Relaxed structures: Sc2InS

In Sc2InS, one S atom in 7 was replaced by Cl, Se or Br. All runs used one cell of 28 atoms, in which the atoms and the lattice relaxed.

Sc2InS (R-3m), relaxed in r2SCAN+D3(BJ):
{"group": "R-3m", "cell": {"a": 3.548, "c": 22.558}, "sites": [["In", "3a", 0, 0, 0], ["S", "3b", 0, 0, 0.5], ["Sc", "6c", 0, 0, 0.2328]]}

Cl substituting for S in Sc2InS (R-3m), 1 in 7, relaxed in r2SCAN:
{"group": "R-3", "cell": {"a": 9.434, "c": 22.727}, "sites": [["Cl", "3b", 0, 0, 0.5], ["In", "3a", 0, 0, 0], ["In", "18f", 0.0502, 0.8129, 0.6664], ["S", "18f", 0.0483, 0.8087, 0.1666], ["Sc", "6c", 0, 0, 0.2319], ["Sc", "18f", 0.0476, 0.8097, 0.8991], ["Sc", "18f", 0.0497, 0.8043, 0.432]]}

Cl substituting for S in Sc2InS (R-3m), 1 in 7, relaxed in PBEsol:
{"group": "R-3", "cell": {"a": 9.312, "c": 22.566}, "sites": [["Cl", "3a", 0, 0, 0], ["In", "3b", 0, 0, 0.5], ["In", "18f", 0.0488, 0.2373, 0.1664], ["S", "18f", 0.048, 0.239, 0.6666], ["Sc", "6c", 0, 0, 0.2686], ["Sc", "18f", 0.0477, 0.238, 0.3985], ["Sc", "18f", 0.049, 0.2435, 0.9334]]}

Cl substituting for S in Sc2InS (R-3m), 1 in 7, relaxed in HSE06:
{"group": "R-3", "cell": {"a": 9.391, "c": 22.795}, "sites": [["Cl", "3b", 0, 0, 0.5], ["In", "3a", 0, 0, 0], ["In", "18f", 0.0501, 0.8127, 0.6664], ["S", "18f", 0.0484, 0.8087, 0.1666], ["Sc", "6c", 0, 0, 0.2315], ["Sc", "18f", 0.0477, 0.8098, 0.8987], ["Sc", "18f", 0.0496, 0.8044, 0.4325]]}

Se substituting for S in Sc2InS (R-3m), 1 in 7, relaxed in r2SCAN:
{"group": "R-3", "cell": {"a": 9.496, "c": 22.693}, "sites": [["In", "3a", 0, 0, 0], ["In", "18f", 0.0528, 0.8143, 0.6664], ["S", "18f", 0.0469, 0.8089, 0.1667], ["Sc", "6c", 0, 0, 0.2325], ["Sc", "18f", 0.0466, 0.8094, 0.899], ["Sc", "18f", 0.0505, 0.8039, 0.4321], ["Se", "3b", 0, 0, 0.5]]}

Se substituting for S in Sc2InS (R-3m), 1 in 7, relaxed in PBEsol:
{"group": "R-3", "cell": {"a": 9.368, "c": 22.565}, "sites": [["In", "3b", 0, 0, 0.5], ["In", "18f", 0.0525, 0.2381, 0.1664], ["S", "18f", 0.0468, 0.2379, 0.6666], ["Sc", "6c", 0, 0, 0.2684], ["Sc", "18f", 0.0466, 0.2373, 0.3983], ["Sc", "18f", 0.0505, 0.2468, 0.9329], ["Se", "3a", 0, 0, 0]]}

Se substituting for S in Sc2InS (R-3m), 1 in 7, relaxed in HSE06:
{"group": "R-3", "cell": {"a": 9.457, "c": 22.747}, "sites": [["In", "3b", 0, 0, 0.5], ["In", "18f", 0.0526, 0.2383, 0.1664], ["S", "18f", 0.047, 0.238, 0.6667], ["Sc", "6c", 0, 0, 0.2681], ["Sc", "18f", 0.0467, 0.2372, 0.3985], ["Sc", "18f", 0.0504, 0.2466, 0.9327], ["Se", "3a", 0, 0, 0]]}

Br substituting for S in Sc2InS (R-3m), 1 in 7, relaxed in r2SCAN:
{"group": "R-3", "cell": {"a": 9.484, "c": 22.754}, "sites": [["Br", "3a", 0, 0, 0], ["In", "3b", 0, 0, 0.5], ["In", "18f", 0.0556, 0.2372, 0.1661], ["S", "18f", 0.0474, 0.2394, 0.6664], ["Sc", "6c", 0, 0, 0.2683], ["Sc", "18f", 0.0464, 0.2371, 0.3991], ["Sc", "18f", 0.053, 0.2539, 0.9301]]}

Br substituting for S in Sc2InS (R-3m), 1 in 7, relaxed in PBEsol:
{"group": "R-3", "cell": {"a": 9.356, "c": 22.61}, "sites": [["Br", "3b", 0, 0, 0.5], ["In", "3a", 0, 0, 0], ["In", "18f", 0.0541, 0.817, 0.6662], ["S", "18f", 0.0471, 0.8083, 0.1664], ["Sc", "6c", 0, 0, 0.2311], ["Sc", "18f", 0.0466, 0.8092, 0.8983], ["Sc", "18f", 0.0522, 0.7998, 0.4316]]}

Br substituting for S in Sc2InS (R-3m), 1 in 7, relaxed in r2SCAN+D3(BJ):
{"group": "R-3", "cell": {"a": 9.416, "c": 22.652}, "sites": [["Br", "3a", 0, 0, 0], ["In", "3b", 0, 0, 0.5], ["In", "18f", 0.0554, 0.237, 0.1662], ["S", "18f", 0.0473, 0.2394, 0.6664], ["Sc", "6c", 0, 0, 0.2681], ["Sc", "18f", 0.0463, 0.2371, 0.3993], ["Sc", "18f", 0.0529, 0.2534, 0.9301]]}

Br substituting for S in Sc2InS (R-3m), 1 in 7, relaxed in HSE06:
{"group": "R-3", "cell": {"a": 9.435, "c": 22.84}, "sites": [["Br", "3b", 0, 0, 0.5], ["In", "3a", 0, 0, 0], ["In", "18f", 0.0551, 0.8179, 0.6662], ["S", "18f", 0.0476, 0.808, 0.1665], ["Sc", "6c", 0, 0, 0.2313], ["Sc", "18f", 0.0466, 0.8094, 0.8986], ["Sc", "18f", 0.0527, 0.7992, 0.4307]]}
